Computed properties of ErRePt4 (F-43m)

The starting structure is that of ErMnNi4 (F-43m), with Ni replaced by Pt and Mn replaced by Re.

Structure relaxed by PBEsol in the program VASP. Relaxed separately: the machine-learned potential PET-OMat-S.

Computing times, on virtual CPUs of a shared server
Method | k-points | One run
PBEsol (VASP) | 8×8×8 | 5.1 min on 12 CPUs
PET-OMat-S | n/a | under 1 s on 1 CPU
One run is the wall time to compute the 6-atom cell from scratch, at fixed geometry with those k-points, plus any analysis of its bands, orbitals and charges, which differs between methods.

A machine-learned potential finds that this structure, once disturbed, distorts and gains at least 86 meV per atom. The density of states is a broadened average over interpolated bands, and can be 20% or more from the value at the Fermi level itself. PBEsol: Without U the 4f levels lie too near the Fermi level. The spins were started parallel, and another order may lie lower.

The crystal is cubic (F-43m). Its primitive cell in JSON:
{"lattice_angstrom": [[0.0, 3.6916, 3.6916], [3.6916, 0.0, 3.6916], [3.6916, 3.6916, 0.0]], "species": ["Er", "Re", "Pt", "Pt", "Pt", "Pt"], "fractional": [[0.0, 0.0, 0.0], [0.75, 0.75, 0.75], [0.873, 0.3757, 0.3757], [0.3757, 0.3757, 0.3757], [0.3757, 0.873, 0.3757], [0.3757, 0.3757, 0.873]]}

Method | Formation energy (eV/atom) | Spin moment per atom (μB) | Volume per atom (Å³) | Density of states at E_F (states/eV per atom)
PBEsol | −0.128 | 0.81 | 16.77 | 1.61
PET-OMat-S | −0.216 | n/a | 17.58 | n/a

It has no band gap in PBEsol, and the states at the Fermi level are mainly Er f, Pt d and Re d.

At 0 K, PET-OMat-S finds it unstable, with imaginary vibration at the zone centre (down to 57i cm⁻¹).